Pd13Sn2 (P-1)

The starting structure is a calculated one from the Open Quantum Materials Database.

The geometry is from r2SCAN (our DFT code, 500 eV cutoff) under symmetry constraints. Single-point runs followed with the hybrid HSE06 (our DFT code). Values from PBEsol (our DFT code) and the machine-learned potential PET-OMat-S follow a separate relaxation.

Computing times, on virtual CPUs of a shared AMD EPYC server
Method | k-points | One run
r2SCAN (our DFT code) | 8×6×5 | 1.8 min on 4 CPUs
r2SCAN (VASP) | 8×6×5 | not given
PBEsol (our DFT code) | 8×6×5 | 2.2 min on 2 CPUs
mBEEF (VASP) | 8×6×5 | not given
r2SCAN (our DFT code, second run) | 8×6×5 | 2 min on 2 CPUs
HSE06 (our DFT code) | 8×6×5 | 2 min on 16 CPUs
HSEsol (our DFT code) | 8×6×5 | 88 s on 16 CPUs
PET-OMat-S | n/a | under 1 s on 1 CPU
One run is the wall time to compute the 15-atom cell from scratch, at fixed geometry with those k-points, plus any analysis of its bands, orbitals and charges, which differs between methods.

HSE06 tends to make a metal's bands too wide and its moments too large, so a GGA is often nearer to measurement. The density of states is a broadened average over interpolated bands, and can be 20% or more from the value at the Fermi level itself.

Property | r2SCAN | HSE06 | PBEsol | PET-OMat-S
Formation energy (eV/atom) | −0.299 | n/a | −0.307 | −0.301
Volume per atom (Å³) | 15.46 | n/a | 15.11 | 15.87
Bulk modulus (GPa) | n/a | n/a | 192 | 153
Density of states within 0.4 eV of E_F (states/eV per atom) | 0.94 | 0.63 | 1.00 | n/a
Shear modulus (GPa) | n/a | n/a | 54 | 40
Debye temperature from elasticity (K) | n/a | n/a | 289 | 253
Highest phonon at Γ (cm⁻¹) | n/a | n/a | 212 | 193

It has no band gap in r2SCAN, and the states at the Fermi level are mainly Pd d. It has none in HSE06 or HSEsol either.

At 0 K, PBEsol finds no imaginary vibration at the zone centre.

The crystal is triclinic (P-1). Its primitive cell in POSCAR format:
Pd13Sn2
1.0
4.8185 -0.0051 0.0047
-0.8507 6.2096 0.0031
-2.3408 -2.1359 7.7467
Pd Sn
13 2
Direct
0 0 0
0.9997 0.0004 0.3321
0.0003 0.9996 0.6679
0.2015 0.3965 0.599
0.7985 0.6035 0.401
0.2022 0.3992 0.9338
0.7978 0.6008 0.0662
0.3985 0.7995 0.2
0.6015 0.2005 0.8
0.3997 0.801 0.8668
0.6003 0.199 0.1332
0.3996 0.8024 0.5348
0.6004 0.1976 0.4652
0.1978 0.4007 0.2656
0.8022 0.5993 0.7344